Monoclinic TiSnPtS6 from first principles

The starting structure is that of SnS2 (P-3m1), with 1/3 of the Sn replaced by Pt and 1/3 of the Sn replaced by Ti in one ordered arrangement.

Method
Structure relaxed by r2SCAN+rVV10 in the program VASP. Also run on that structure: the hybrid HSE06 (VASP) and mBEEF (VASP). Relaxed separately: rev-vdW-DF2 (VASP).

Computing times, on virtual CPUs of a shared AMD EPYC server
Method | k-points | One run
r2SCAN+rVV10 (VASP) | 7×7×3 | 3.1 min on 6 CPUs
rev-vdW-DF2 (VASP) | 7×7×3 | 1.8 min on 4 CPUs
mBEEF (VASP) | 7×7×3 | 11 min on 1 CPU
r2SCAN (VASP) | 7×7×3 | 7.5 min on 1 CPU
HSE06 (VASP) | 4×4×2 | 5.6 min on 16 CPUs
One run is the wall time to compute the 9-atom cell from scratch, at fixed geometry with those k-points, plus any analysis of its bands, orbitals and charges, which differs between methods.

Spin-orbit coupling is left out of the properties listed below, though the crystal holds Pt. The formation energy's elemental references include the S8 molecule. mBEEF is a meta-GGA that was fitted to molecules, solids and adsorption together. mBEEF typically makes a semiconductor's gap 0.5 eV too narrow.

Structure
The crystal is monoclinic (Cm). Its primitive cell in extended XYZ format, in Å:
9
Lattice="0 -3.5425 0 -6.6254 1.7713 -0.1367 2.3725 0 -7.8199" pbc="T T T"
S -2.214 0 -1.347
S -2.018 -1.771 -6.75
S -3.64 -1.771 -3.796
S -5.971 0 -1.791
S 1.591 -1.771 -6.15
S -0.575 0 -4.163
Ti -2.709 0 -5.134
Sn 2.351 0 -7.757
Pt -1.454 -1.771 -2.759

Ti has 6 S at 2.34 to 2.60 Å; Sn has 6 S at 2.51 to 2.61 Å; Pt has 6 S at 2.38 to 2.43 Å.

Properties
Property | Method and value
Band gap (eV) | r2SCAN+rVV10 gives 1.10, HSE06 gives 1.73, rev-vdW-DF2 gives 0.78, mBEEF gives 1.21
Formation energy (eV/atom) | r2SCAN+rVV10 gives −0.859, rev-vdW-DF2 gives −0.790
Volume per atom (Å³) | r2SCAN+rVV10 gives 20.52, rev-vdW-DF2 gives 20.22
Harmonic-mean hole mass (m_e) | rev-vdW-DF2 gives 0.70

In r2SCAN+rVV10 the valence edge is mainly S p; the conduction edge is mainly Ti d and S p.